Crystal record: CoVO2F2 (Ama2)

The starting structure is that of VOF (Ama2), with the V on one of its sites replaced by Co.

VASP relaxed the atoms and the lattice in PBE+U, with PBE PAW potentials (O, F, V_pv, Co), a 520 eV cutoff, Gaussian smearing of 0.05 eV, U = 3.25 eV on V d, U = 3.32 eV on Co d and 2×5×5 k-points along the computed cell's own vectors. r2SCAN was run once at that geometry, with no U, from the same starting spins. The spins are collinear and spin–orbit coupling is left out, so no moment has an orbital part. An atom's moment is the part within a sphere round it, so the atoms' moments needn't add up to the cell's. In a test, such moments on V to Ni lay typically 0.2 to 0.4 μB from measured ordered moments. In a test, a search of spin orders like the one below ended with antiparallel spins for three in four known antiferromagnets, and with parallel ones for seven in eight ferromagnets.

Computing times, on virtual CPUs of a shared server
Method | k-points | Work | Runs | Total CPU time
PBE+U (VASP) | 2×5×5 | 1 cell of 24 atoms, relaxed | 10 | 45 h
r2SCAN (VASP) | 2×5×5 | 1 cell of 24 atoms, fixed geometry | 1 | 3.5 h
A total includes any relaxation, mostly from another method's geometry, and further runs for band edges, spin states, other properties or references, whose cells and meshes can differ.

The PBE+U formation energy is against the pure elements, each relaxed by the same method but with no U on V or Co. It includes the fitted corrections of Wang et al. (2021) that the Materials Project uses: −0.687 eV for each O, −0.462 eV for each F, −1.700 eV for each V and −1.638 eV for each Co. In a test on known compounds, such values lay typically 0.05 eV per atom from measured enthalpies, and over 0.18 in one case of ten. It doesn't show whether the crystal is stable against other compounds.

Net spin moment of the 24-atom cell: PBE+U gives 8.00 μB, r2SCAN gives 8.00 μB
Formation energy: PBE+U gives −2.392 eV/atom
Volume: PBE+U gives 11.39 Å³ per atom

In PBE+U the state given has antiparallel spins that don't cancel, and a gap at the computed k-points. Its spins started with sizes of 3 μB on V and 4 μB on Co. The crystal was first relaxed from a start with parallel spins, and two other patterns of signs were then tried at that geometry. The lower lay 1 meV per atom of Co or V below the first state, so it was relaxed in its turn and is the one given. The first had parallel spins, with a net moment of 16.00 μB for this cell. So small a difference leaves the true order open. The relaxation kept the symmetry of the atoms and their starting spins. Any distortions of under 0.02 Å were then averaged out.

The crystal is orthorhombic (Ama2). Its 24-atom cell in JSON:
{"lattice_angstrom": [[12.2586, 0.0, 0.0], [0.0, 3.3948, 3.284], [0.0, -3.3948, 3.284]], "species": ["O", "O", "O", "O", "O", "O", "O", "O", "F", "F", "F", "F", "F", "F", "F", "F", "V", "V", "V", "V", "Co", "Co", "Co", "Co"], "fractional": [[0.6258, 0.1725, 0.8209], [0.8742, 0.1725, 0.8209], [0.25, 0.7144, 0.6871], [0.75, 0.6871, 0.7144], [0.5, 0.2995, 0.2995], [0.0, 0.2995, 0.2995], [0.3742, 0.8209, 0.1725], [0.1258, 0.8209, 0.1725], [0.3792, 0.1993, 0.8039], [0.1208, 0.1993, 0.8039], [0.5, 0.7161, 0.7161], [0.0, 0.7161, 0.7161], [0.25, 0.2972, 0.2639], [0.75, 0.2639, 0.2972], [0.8792, 0.8039, 0.1993], [0.6208, 0.8039, 0.1993], [0.5, 0.0367, 0.0367], [0.25, 0.9497, 0.9812], [0.0, 0.0367, 0.0367], [0.75, 0.9812, 0.9497], [0.3751, 0.5345, 0.4697], [0.8751, 0.4697, 0.5345], [0.6249, 0.4697, 0.5345], [0.1249, 0.5345, 0.4697]]}

Spin moments in μB, in the same order of atoms:
PBE+U: 0.07 0.07 0.10 0.10 0.10 0.10 0.07 0.07 0.01 0.01 0.06 0.06 0.05 0.05 0.01 0.01 −0.99 −0.98 −0.99 −0.98 2.74 2.74 2.74 2.74
r2SCAN: 0.13 0.13 0.19 0.19 0.18 0.18 0.13 0.13 0.01 0.01 0.08 0.08 0.07 0.07 0.01 0.01 −1.12 −1.12 −1.12 −1.12 2.73 2.73 2.73 2.73